Relaxed structures: RhPt8Pd2

Films of RhPt8Pd2 with (001) faces were cut to different thicknesses. Each has the bulk's composition, and bare surfaces. Indices refer to the conventional cell of the ordered crystal (C2/m). The in-plane lattice was held at the bulk's, and all atoms relaxed.

RhPt8Pd2 (C2/m), relaxed in PBEsol:
{"group": "C2/m", "cell": {"a": 14.059, "b": 3.891, "c": 6.162, "beta": 105.29}, "sites": [["Pd", "4i", 0.2274, 0.5, 0.636], ["Pt", "4i", 0.0462, 0.5, 0.7272], ["Pt", "4i", 0.0903, 0, 0.449], ["Pt", "4i", 0.1349, 0.5, 0.1792], ["Pt", "4i", 0.1811, 0, 0.9099], ["Rh", "2a", 0, 0, 0]]}

RhPt8Pd2 (C2/m), relaxed in r2SCAN+D3(BJ)-ATM:
{"group": "C2/m", "cell": {"a": 14.127, "b": 3.904, "c": 6.188, "beta": 105.3}, "sites": [["Pd", "4i", 0.2274, 0.5, 0.6358], ["Pt", "4i", 0.0465, 0.5, 0.7266], ["Pt", "4i", 0.0901, 0, 0.4477], ["Pt", "4i", 0.1347, 0.5, 0.1788], ["Pt", "4i", 0.1811, 0, 0.9102], ["Rh", "2a", 0, 0, 0]]}

The (001) surface of RhPt8Pd2 (C2/m), 5.9 Å film, relaxed in r2SCAN:
11
Lattice="3.9117 0 0 -1.9558 7.0788 0 0 0 18.3379" pbc="T T F"
Pt 1.956 4.889 6.677
Pd 1.956 2.069 7.019
Pt 0 6.462 7.593
Pt 0 3.694 8.005
Pt 0 1.025 8.566
Rh 1.956 5.442 9.169
Pt 1.956 2.781 9.772
Pt 1.956 0.112 10.333
Pt 0 4.423 10.745
Pd 0 1.737 11.319
Pt 1.956 5.995 11.661

The (001) surface of RhPt8Pd2 (C2/m), 5.9 Å film, relaxed in PBEsol:
11
Lattice="3.8911 0 0 -1.9455 7.0296 0 0 0 18.3379" pbc="T T F"
Pt 1.946 4.861 6.681
Pd 1.946 2.091 7.049
Pt 0 6.431 7.58
Pt 0 3.693 8.038
Pt 0 1.023 8.56
Rh 1.946 5.404 9.169
Pt 1.946 2.757 9.777
Pt 1.946 0.086 10.3
Pt 0 4.378 10.758
Pd 0 1.688 11.288
Pt 1.946 5.948 11.657

The (001) surface of RhPt8Pd2 (C2/m), 5.9 Å film, relaxed in r2SCAN+D3(BJ)-ATM:
11
Lattice="3.9041 0 0 -1.9521 7.0638 0 0 0 18.3379" pbc="T T F"
Pt 1.952 4.882 6.677
Pd 1.952 2.068 7.021
Pt 0 6.452 7.593
Pt 0 3.689 8.01
Pt 0 1.025 8.567
Rh 1.952 5.431 9.169
Pt 1.952 2.772 9.771
Pt 1.952 0.108 10.328
Pt 0 4.409 10.745
Pd 0 1.73 11.317
Pt 1.952 5.979 11.66

The (001) surface of RhPt8Pd2 (C2/m), 11.9 Å film, relaxed in r2SCAN:
22
Lattice="3.9117 0 0 -1.9558 7.0788 0 0 0 24.2819" pbc="T T F"
Pt 1.956 4.907 6.67
Pd 1.956 2.105 6.985
Pt 0 6.473 7.535
Pt 0 3.735 8.024
Pt 0 0.995 8.515
Rh 1.956 5.408 9.232
Pt 1.956 2.7 9.665
Pt 1.956 0.002 10.235
Pt 0 4.34 10.772
Pd 0 1.62 11.307
Pt 1.956 5.989 11.857
Pt 1.956 3.259 12.425
Pd 1.956 0.549 12.975
Pt 0 4.908 13.51
Pt 0 2.167 14.047
Pt 1.956 6.548 14.617
Rh 1.956 3.84 15.05
Pt 1.956 1.174 15.767
Pt 0 5.513 16.258
Pt 0 2.775 16.747
Pd 0 0.064 17.297
Pt 1.956 4.341 17.612

The (001) surface of RhPt8Pd2 (C2/m), 11.9 Å film, relaxed in PBEsol:
22
Lattice="3.8911 0 0 -1.9455 7.0296 0 0 0 24.2819" pbc="T T F"
Pt 1.946 4.875 6.692
Pd 1.946 2.111 7.035
Pt 0 6.438 7.561
Pt 0 3.724 8.058
Pt 0 1.001 8.543
Rh 1.946 5.383 9.246
Pt 1.946 2.687 9.691
Pt 1.946 0.004 10.246
Pt 0 4.315 10.782
Pd 0 1.608 11.313
Pt 1.946 5.95 11.863
Pt 1.946 3.234 12.418
Pd 1.946 0.546 12.969
Pt 0 4.869 13.5
Pt 0 2.151 14.036
Pt 1.946 6.497 14.591
Rh 1.946 3.8 15.036
Pt 1.946 1.153 15.739
Pt 0 5.46 16.224
Pt 0 2.746 16.721
Pd 0 0.043 17.247
Pt 1.946 4.309 17.59

The (001) surface of RhPt8Pd2 (C2/m), 11.9 Å film, relaxed in r2SCAN+D3(BJ)-ATM:
22
Lattice="3.9041 0 0 -1.9521 7.0638 0 0 0 24.2819" pbc="T T F"
Pt 1.952 4.898 6.675
Pd 1.952 2.102 6.993
Pt 0 6.462 7.543
Pt 0 3.729 8.034
Pt 0 0.994 8.525
Rh 1.952 5.397 9.238
Pt 1.952 2.692 9.67
Pt 1.952 0.001 10.24
Pt 0 4.33 10.776
Pd 0 1.616 11.309
Pt 1.952 5.976 11.859
Pt 1.952 3.252 12.423
Pd 1.952 0.549 12.973
Pt 0 4.899 13.506
Pt 0 2.164 14.042
Pt 1.952 6.536 14.611
Rh 1.952 3.832 15.044
Pt 1.952 1.17 15.757
Pt 0 5.5 16.248
Pt 0 2.766 16.739
Pd 0 0.063 17.289
Pt 1.952 4.331 17.607

The (001) surface of RhPt8Pd2 (C2/m), 17.8 Å film, relaxed in r2SCAN:
33
Lattice="3.9117 0 0 -1.9558 7.0788 0 0 0 30.226" pbc="T T F"
Pt 1.956 4.916 6.651
Pd 1.956 2.119 6.989
Pt 0 6.485 7.501
Pt 0 3.753 8.024
Pt 0 1.001 8.505
Rh 1.956 5.412 9.207
Pt 1.956 2.71 9.663
Pt 1.956 0.008 10.204
Pt 0 4.356 10.776
Pd 0 1.641 11.295
Pt 1.956 6.008 11.817
Pt 1.956 3.283 12.414
Pd 1.956 0.562 12.932
Pt 0 4.923 13.502
Pt 0 2.201 14.031
Pt 1.956 6.527 14.578
Rh 1.956 3.806 15.113
Pt 1.956 1.085 15.648
Pt 0 5.41 16.195
Pt 0 2.688 16.724
Pd 1.956 7.05 17.294
Pt 1.956 4.329 17.812
Pt 1.956 1.603 18.409
Pd 0 5.971 18.931
Pt 0 3.255 19.45
Pt 0 0.525 20.022
Pt 1.956 4.901 20.563
Rh 1.956 2.199 21.019
Pt 0 6.611 21.721
Pt 0 3.859 22.202
Pt 0 1.126 22.725
Pd 1.956 5.493 23.237
Pt 1.956 2.696 23.575

The (001) surface of RhPt8Pd2 (C2/m), 17.8 Å film, relaxed in PBEsol:
33
Lattice="3.8911 0 0 -1.9455 7.0296 0 0 0 30.226" pbc="T T F"
Pt 1.946 4.885 6.69
Pd 1.946 2.123 7.047
Pt 0 6.45 7.549
Pt 0 3.741 8.068
Pt 0 1.01 8.548
Rh 1.946 5.392 9.239
Pt 1.946 2.702 9.7
Pt 1.946 0.014 10.235
Pt 0 4.332 10.799
Pd 0 1.631 11.319
Pt 1.946 5.968 11.845
Pt 1.946 3.257 12.427
Pd 1.946 0.557 12.948
Pt 0 4.883 13.509
Pt 0 2.181 14.038
Pt 1.946 6.48 14.578
Rh 1.946 3.779 15.113
Pt 1.946 1.078 15.648
Pt 0 5.378 16.188
Pt 0 2.676 16.717
Pd 1.946 7.002 17.278
Pt 1.946 4.302 17.799
Pt 1.946 1.591 18.381
Pd 0 5.928 18.907
Pt 0 3.226 19.427
Pt 0 0.515 19.991
Pt 1.946 4.857 20.526
Rh 1.946 2.167 20.987
Pt 0 6.548 21.678
Pt 0 3.817 22.158
Pt 0 1.108 22.677
Pd 1.946 5.436 23.179
Pt 1.946 2.674 23.536

The (001) surface of RhPt8Pd2 (C2/m), 17.8 Å film, relaxed in r2SCAN+D3(BJ)-ATM:
33
Lattice="3.9041 0 0 -1.9521 7.0638 0 0 0 30.226" pbc="T T F"
Pt 1.952 4.906 6.663
Pd 1.952 2.115 7.002
Pt 0 6.474 7.515
Pt 0 3.746 8.04
Pt 0 1 8.521
Rh 1.952 5.4 9.218
Pt 1.952 2.703 9.674
Pt 1.952 0.006 10.215
Pt 0 4.345 10.785
Pd 0 1.636 11.303
Pt 1.952 5.995 11.825
Pt 1.952 3.275 12.419
Pd 1.952 0.56 12.936
Pt 0 4.913 13.504
Pt 0 2.196 14.033
Pt 1.952 6.513 14.579
Rh 1.952 3.798 15.113
Pt 1.952 1.082 15.647
Pt 0 5.4 16.193
Pt 0 2.683 16.722
Pd 1.952 7.035 17.29
Pt 1.952 4.321 17.807
Pt 1.952 1.601 18.401
Pd 0 5.96 18.923
Pt 0 3.25 19.441
Pt 0 0.526 20.011
Pt 1.952 4.892 20.552
Rh 1.952 2.195 21.008
Pt 0 6.595 21.705
Pt 0 3.85 22.186
Pt 0 1.121 22.711
Pd 1.952 5.481 23.225
Pt 1.952 2.689 23.563
